TiAuAg2 (P4/mmm)

TiAuAg2 was built from TiAuCu2 (Pmmm; itself made from AuCu by substitution) by replacing Cu by Ag.

How was it computed?
GPAW relaxed the cell in PBEsol, with GPAW's PBE PAW data sets, plane waves to 550 eV, Gaussian smearing of 0.1 eV. A copy was also relaxed with the machine-learned potential PET-OMat-S.

Computing times, on virtual CPUs of a shared server
Method | k-points | One run
PBEsol (GPAW) | 12×12×7 | 2.6 min on 4 CPUs
PET-OMat-S | n/a | under 1 s on 1 CPU
One run is the wall time to compute the 4-atom cell from scratch, at fixed geometry with those k-points, plus any analysis of its bands, orbitals and charges, which differs between methods.

The density of states is a broadened average over interpolated bands, and can be 20% or more from the value at the Fermi level itself. The Fermi velocity is from interpolated bands, which at times puts it 10 to 20% too low. Bulk TiAuAg2 was computed with parallel spins. At its relaxed geometry under PBEsol, one antiparallel start ends about 40 meV per magnetic atom higher, and no other order was tried.

Where are the atoms?
data_TiAuAg2
_symmetry_space_group_name_H-M 'P4/mmm'
_symmetry_Int_Tables_number 123
_cell_length_a 3.366
_cell_length_b 3.366
_cell_length_c 5.93
_cell_angle_alpha 90
_cell_angle_beta 90
_cell_angle_gamma 90
loop_
_atom_site_label
_atom_site_fract_x
_atom_site_fract_y
_atom_site_fract_z
Ti1 0 0 0
Ag1 0.5 0.5 0.2481
Au1 0 0 0.5

What does the calculation predict?
Formation energy (eV/atom): PBEsol gives −0.011, PET-OMat-S gives 0.003
Spin moment per atom (μB): PBEsol gives 0.24
Volume per atom (Å³): PBEsol gives 16.80, PET-OMat-S gives 17.69
Density of states at E_F (states/eV per atom): PBEsol gives 0.76
Mean Fermi velocity (10⁵ m/s): PBEsol gives 2.9

It has no band gap in PBEsol, and the states at the Fermi level are mainly Ti d.

What is known of its stability?
At 0 K, PET-OMat-S finds almost no stiffness against one strain.